Relaxed structures: PtSSe

Hydrostatic pressure was applied to PtSSe. The atoms and the lattice relaxed at each pressure.

PtSSe (P3m1), at 1.5 GPa, relaxed in r2SCAN+D3(BJ) (VASP):
{"group": "P3m1", "cell": {"a": 3.638, "c": 19.749}, "sites": [["Pt", "1c", "2/3", "1/3", 0.0043], ["Pt", "1c", "2/3", "1/3", 0.2529], ["Pt", "1c", "2/3", "1/3", 0.488], ["Pt", "1c", "2/3", "1/3", 0.7548], ["S", "1a", 0, 0, 0.3122], ["S", "1a", 0, 0, 0.8152], ["S", "1b", "1/3", "2/3", 0.1937], ["S", "1b", "1/3", "2/3", 0.4278], ["Se", "1a", 0, 0, 0.0718], ["Se", "1a", 0, 0, 0.5548], ["Se", "1b", "1/3", "2/3", 0.6879], ["Se", "1b", "1/3", "2/3", 0.9367]]}

PtSSe (P3m1), at 1.5 GPa, relaxed in rev-vdW-DF2 (VASP):
{"group": "P3m1", "cell": {"a": 3.678, "c": 19.12}, "sites": [["Pt", "1c", "2/3", "1/3", 0.0038], ["Pt", "1c", "2/3", "1/3", 0.2529], ["Pt", "1c", "2/3", "1/3", 0.4891], ["Pt", "1c", "2/3", "1/3", 0.7542], ["S", "1a", 0, 0, 0.3141], ["S", "1a", 0, 0, 0.8167], ["S", "1b", "1/3", "2/3", 0.1917], ["S", "1b", "1/3", "2/3", 0.4268], ["Se", "1a", 0, 0, 0.0738], ["Se", "1a", 0, 0, 0.5582], ["Se", "1b", "1/3", "2/3", 0.6849], ["Se", "1b", "1/3", "2/3", 0.9338]]}

PtSSe (P3m1), at 3 GPa, relaxed in r2SCAN+D3(BJ) (VASP):
{"group": "P3m1", "cell": {"a": 3.637, "c": 19.137}, "sites": [["Pt", "1c", "2/3", "1/3", 0.0039], ["Pt", "1c", "2/3", "1/3", 0.2529], ["Pt", "1c", "2/3", "1/3", 0.4889], ["Pt", "1c", "2/3", "1/3", 0.7543], ["S", "1a", 0, 0, 0.3138], ["S", "1a", 0, 0, 0.8164], ["S", "1b", "1/3", "2/3", 0.192], ["S", "1b", "1/3", "2/3", 0.427], ["Se", "1a", 0, 0, 0.0732], ["Se", "1a", 0, 0, 0.5574], ["Se", "1b", "1/3", "2/3", 0.6856], ["Se", "1b", "1/3", "2/3", 0.9345]]}

PtSSe (P3m1), at 3 GPa, relaxed in rev-vdW-DF2 (VASP):
{"group": "P3m1", "cell": {"a": 3.672, "c": 18.74}, "sites": [["Pt", "1c", "2/3", "1/3", 0.0037], ["Pt", "1c", "2/3", "1/3", 0.253], ["Pt", "1c", "2/3", "1/3", 0.4895], ["Pt", "1c", "2/3", "1/3", 0.7538], ["S", "1a", 0, 0, 0.3154], ["S", "1a", 0, 0, 0.8173], ["S", "1b", "1/3", "2/3", 0.1909], ["S", "1b", "1/3", "2/3", 0.4261], ["Se", "1a", 0, 0, 0.0749], ["Se", "1a", 0, 0, 0.5598], ["Se", "1b", "1/3", "2/3", 0.6833], ["Se", "1b", "1/3", "2/3", 0.9325]]}

PtSSe (P3m1), at 6 GPa, relaxed in r2SCAN+D3(BJ) (VASP):
{"group": "P3m1", "cell": {"a": 3.629, "c": 18.424}, "sites": [["Pt", "1c", "2/3", "1/3", 0.0036], ["Pt", "1c", "2/3", "1/3", 0.253], ["Pt", "1c", "2/3", "1/3", 0.4897], ["Pt", "1c", "2/3", "1/3", 0.7537], ["S", "1a", 0, 0, 0.3159], ["S", "1a", 0, 0, 0.8177], ["S", "1b", "1/3", "2/3", 0.1903], ["S", "1b", "1/3", "2/3", 0.4258], ["Se", "1a", 0, 0, 0.0751], ["Se", "1a", 0, 0, 0.5602], ["Se", "1b", "1/3", "2/3", 0.6829], ["Se", "1b", "1/3", "2/3", 0.9321]]}

PtSSe (P3m1), at 6 GPa, relaxed in rev-vdW-DF2 (VASP):
{"group": "P3m1", "cell": {"a": 3.658, "c": 18.232}, "sites": [["Pt", "1c", "2/3", "1/3", 0.0037], ["Pt", "1c", "2/3", "1/3", 0.2532], ["Pt", "1c", "2/3", "1/3", 0.4896], ["Pt", "1c", "2/3", "1/3", 0.7535], ["S", "1a", 0, 0, 0.3169], ["S", "1a", 0, 0, 0.8184], ["S", "1b", "1/3", "2/3", 0.1897], ["S", "1b", "1/3", "2/3", 0.4248], ["Se", "1a", 0, 0, 0.0765], ["Se", "1a", 0, 0, 0.5615], ["Se", "1b", "1/3", "2/3", 0.6814], ["Se", "1b", "1/3", "2/3", 0.9309]]}
